Monoclinic AuZrPO5 from first principles

This crystal was derived from AgZrPO5 (C2/c) by replacing Ag by Au.

Structure relaxed by r2SCAN in our DFT code. Also run on that structure: the hybrid HSE06 (VASP). Relaxed separately: PBEsol (our DFT code).

Computing times, on virtual CPUs of a shared AMD EPYC server
Method | k-points | One run
r2SCAN (our DFT code) | 5×5×4 | 76 s on 1 CPU
PBEsol (our DFT code) | 5×5×4 | 45 s on 1 CPU
r2SCAN+D3(BJ) (our DFT code) | 5×5×4 | 73 s on 2 CPUs
RS-DDH (our DFT code) | 3×3×2 | 64 s on 1 CPU
HSE06 (VASP) | 3×3×2 | not given
HSE06+BSE (VASP) | 4×4×3 | not given
One run is the wall time to compute the 16-atom cell from scratch, at fixed geometry with those k-points, plus any analysis of its bands, orbitals and charges, which differs between methods. One run of RS-DDH (our DFT code) leaves out the run for its permittivity. Semilocal runs correct the energies, forces and stresses of HSE06 (VASP) for a coarse k-mesh, and a single run's time leaves them out. The time of a method with +BSE in its name includes its semilocal bands and screening, but not the run whose gap it borrows.

A machine-learned potential finds that this structure, once disturbed, distorts and gains at least 39 meV per atom. The formation energy's elemental references include orthorhombic P. The HSE06 k-mesh is coarse, which can put its gap about 0.05 eV off.

The crystal is monoclinic (C2/c). Its primitive cell in extended XYZ format, in Å:
16
Lattice="3.7676 -4.2304 -0.0728 3.7676 4.2304 -0.0728 -3.8508 0 7.0463" pbc="T T T"
O 0.879 -3.68 5.212
O 2.805 3.68 1.689
O 3.621 -2.291 0.746
O 0.063 2.291 6.155
O 1.989 -2.291 2.632
O 1.696 2.291 4.269
O 3.736 -0.452 2.47
O -0.052 0.452 4.431
O 1.874 -0.452 0.908
O 1.811 0.452 5.993
P 0.879 1.411 5.212
P 2.805 -1.411 1.689
Zr -1.925 0 3.523
Zr 0 0 0
Au 0.879 -1.632 5.212
Au 2.805 1.632 1.689

Band gap (eV): r2SCAN gives 2.77, HSE06 gives 3.95, PBEsol gives 2.44
Formation energy (eV/atom): r2SCAN gives −2.350, PBEsol gives −2.187
Volume per atom (Å³): r2SCAN gives 13.89, PBEsol gives 13.87
Harmonic-mean electron mass (m_e): r2SCAN gives 0.732, PBEsol gives 0.762

In r2SCAN the gap is indirect; the valence edge is mainly Au d and O p. HLE16 in the program VASP disagrees on the harmonic-mean electron mass, giving 1.567 m_e. Excitons were added by the Bethe-Salpeter equation (HSE06+BSE, in VASP), on r2SCAN bands moved rigidly to the gap of HSE06. In tests, such excitons' binding energies lay 10 to 90% above those of published calculations. The ions are held still. In a polar crystal their screening weakens the real binding, at times severalfold if it is well under 1 eV. The equation's k-mesh and limited bands can put its refractive index 5% off, or 10% near the absorption edge. HSE06's gap is often 1 to 3 eV too narrow in a wide-gap crystal, and about 1 eV in a thin film, which puts the excitons too low by as much, and an index up to 15% too high. In HSE06+BSE, the lowest direct exciton's binding energy is 1.08 eV, the lowest bright exciton's energy is 2.96 eV and the mean refractive index at 589 nm is 2.09. The binding energy counts from the smallest direct gap, and that exciton is bright.

At 0 K, r2SCAN finds it unstable, with imaginary vibration at the zone centre (down to 150i cm⁻¹).